Relaxed structures: ScRhPtZn

One point defect at a time was put into ScRhPtZn: Pt vacancy; Rh-on-Pt antisite. The perfect cell has 32 atoms. Its lattice was held, and the atoms relaxed.

A neutral Pt vacancy in ScRhPtZn (F-43m), 32-atom cell, relaxed in r2SCAN (VASP):
{"group": "F-43m", "cell": {"a": 12.5}, "sites": [["Pt", "4b", 0, 0, 0.5], ["Pt", "24g", 0.0017, 0.25, 0.25], ["Rh", "4c", 0.25, 0.25, 0.25], ["Rh", "4d", 0.25, 0.25, 0.75], ["Rh", "24f", 0, 0, 0.2523], ["Sc", "16e", 0.1168, 0.1168, 0.1168], ["Sc", "16e", 0.1252, 0.1252, 0.6252], ["Zn", "16e", 0.1251, 0.1251, 0.8749], ["Zn", "16e", 0.1266, 0.1266, 0.3734]]}

A neutral Pt vacancy in ScRhPtZn (F-43m), 32-atom cell, relaxed in PBEsol (Quantum ESPRESSO):
{"group": "F-43m", "cell": {"a": 12.391}, "sites": [["Pt", "4b", 0, 0, 0.5], ["Pt", "24g", 0.0018, 0.25, 0.25], ["Rh", "4c", 0.25, 0.25, 0.25], ["Rh", "4d", 0.25, 0.25, 0.75], ["Rh", "24f", 0, 0, 0.2528], ["Sc", "16e", 0.1165, 0.1165, 0.1165], ["Sc", "16e", 0.1254, 0.1254, 0.6254], ["Zn", "16e", 0.1248, 0.1248, 0.8752], ["Zn", "16e", 0.1265, 0.1265, 0.3735]]}

A neutral Rh-on-Pt antisite in ScRhPtZn (F-43m), 32-atom cell, relaxed in r2SCAN (VASP):
{"group": "F-43m", "cell": {"a": 12.5}, "sites": [["Pt", "4b", 0, 0, 0.5], ["Pt", "24g", 0.0001, 0.25, 0.25], ["Rh", "4a", 0, 0, 0], ["Rh", "4c", 0.25, 0.25, 0.25], ["Rh", "4d", 0.25, 0.25, 0.75], ["Rh", "24f", 0, 0, 0.2504], ["Sc", "16e", 0.1234, 0.1234, 0.1234], ["Sc", "16e", 0.1251, 0.1251, 0.6251], ["Zn", "16e", 0.124, 0.124, 0.876], ["Zn", "16e", 0.125, 0.125, 0.375]]}

A neutral Rh-on-Pt antisite in ScRhPtZn (F-43m), 32-atom cell, relaxed in PBEsol (Quantum ESPRESSO):
{"group": "F-43m", "cell": {"a": 12.391}, "sites": [["Pt", "4b", 0, 0, 0.5], ["Pt", "24g", 0.0001, 0.25, 0.25], ["Rh", "4a", 0, 0, 0], ["Rh", "4c", 0.25, 0.25, 0.25], ["Rh", "4d", 0.25, 0.25, 0.75], ["Rh", "24f", 0, 0, 0.2505], ["Sc", "16e", 0.1234, 0.1234, 0.1234], ["Sc", "16e", 0.1251, 0.1251, 0.6251], ["Zn", "16e", 0.1239, 0.1239, 0.8761], ["Zn", "16e", 0.1251, 0.1251, 0.3749]]}
